Relaxed structures: Ga2AlSb3

A uniaxial stress strained Ga2AlSb3 along [100]. Positive strain is tensile. Indices refer to the conventional cell of the ordered crystal (Imm2). On the cubic axes of the simpler crystal in which Al and Ga aren't told apart, [100] is of the type <110>. The atoms and the rest of the lattice relaxed, so that the only stress is the imposed one.

Ga2AlSb3 (Imm2), +1% uniaxial strain along [100], relaxed in PBE (VASP):
{"group": "Imm2", "cell": {"a": 4.457, "b": 13.19, "c": 6.173}, "sites": [["Al", "2b", 0, 0.5, 0.0015], ["Ga", "4d", 0, 0.1669, 0.0008], ["Sb", "2a", 0, 0, 0.7496], ["Sb", "4d", 0, 0.3331, 0.7486]]}

Ga2AlSb3 (Imm2), +2% uniaxial strain along [100], relaxed in PBE (VASP):
{"group": "Imm2", "cell": {"a": 4.501, "b": 13.188, "c": 6.147}, "sites": [["Al", "2b", 0, 0.5, 0.0023], ["Ga", "4d", 0, 0.1669, 0.0014], ["Sb", "2a", 0, 0, 0.7489], ["Sb", "4d", 0, 0.3332, 0.7479]]}

Ga2AlSb3 (Imm2), +3% uniaxial strain along [100], relaxed in PBE (VASP):
{"group": "Imm2", "cell": {"a": 4.545, "b": 13.19, "c": 6.119}, "sites": [["Al", "2b", 0, 0.5, 0.0031], ["Ga", "4d", 0, 0.1669, 0.0021], ["Sb", "2a", 0, 0, 0.7481], ["Sb", "4d", 0, 0.3332, 0.7473]]}

Ga2AlSb3 (Imm2), +3% uniaxial strain along [100], other dimensions held, relaxed in PBE (VASP):
{"group": "Imm2", "cell": {"a": 4.545, "b": 13.195, "c": 6.199}, "sites": [["Al", "2b", 0, 0.5, 0.9971], ["Ga", "4d", 0, 0.1669, 0.998], ["Sb", "2a", 0, 0, 0.2518], ["Sb", "4d", 0, 0.3332, 0.2526]]}
